Orthorhombic SrPd2AsP3 from first principles

SrPd2AsP3 was built from SrPd2P4 (I4/mmm) by replacing 25% of the P by As in an ordered pattern.

The DFT code relaxed the cell in r2SCAN, with the DFT code's soft PAW datasets, plane waves to 500 eV, Gaussian smearing of 0.1 eV. A copy was also relaxed with PBEsol and the machine-learned potential MACE-MPA-0.

Computing times, on virtual CPUs of a shared AMD EPYC server
Method | k-points | One run
r2SCAN | 9×9×9 | 2.3 min on 1 CPU
PBEsol | 9×9×9 | 81 s on 1 CPU
MACE-MPA-0 | n/a | under 1 s on 1 CPU
One run is the wall time to compute the 7-atom cell from scratch, at fixed geometry with those k-points, plus any analysis of its bands, orbitals and charges, which differs between methods.

The formation energy's elemental references include orthorhombic P. The density of states is a broadened average over interpolated bands, and can be 20% or more from the value at the Fermi level itself.

data_SrPd2AsP3
_symmetry_space_group_name_H-M 'Imm2'
_symmetry_Int_Tables_number 44
_cell_length_a 5.683
_cell_length_b 7.014
_cell_length_c 7.124
_cell_angle_alpha 90
_cell_angle_beta 90
_cell_angle_gamma 90
loop_
_atom_site_label
_atom_site_fract_x
_atom_site_fract_y
_atom_site_fract_z
As1 0.5 0 0.2234
P1 0 0.5 0.2784
P2 0 0.2738 0.4916
Sr1 0 0 0.9896
Pd1 0.2473 0 0.5127

Property | Method and value
Formation energy (eV/atom) | r2SCAN gives −0.638, PBEsol gives −0.602, MACE-MPA-0 gives −0.580
Volume per atom (Å³) | r2SCAN gives 20.28, PBEsol gives 19.85, MACE-MPA-0 gives 20.98
Bulk modulus (GPa) | r2SCAN gives 93, PBEsol gives 97
Density of states within 0.4 eV of E_F (states/eV per atom) | r2SCAN gives 0.23, PBEsol gives 0.25
Shear modulus (GPa) | r2SCAN gives 32, PBEsol gives 29

It has no band gap in r2SCAN, and the states at the Fermi level are mainly P p and Pd d.

At 0 K, PBEsol finds no imaginary vibration at the zone centre, though MACE-MPA-0 finds it unstable, with imaginary vibration at the zone centre (down to 44i cm⁻¹).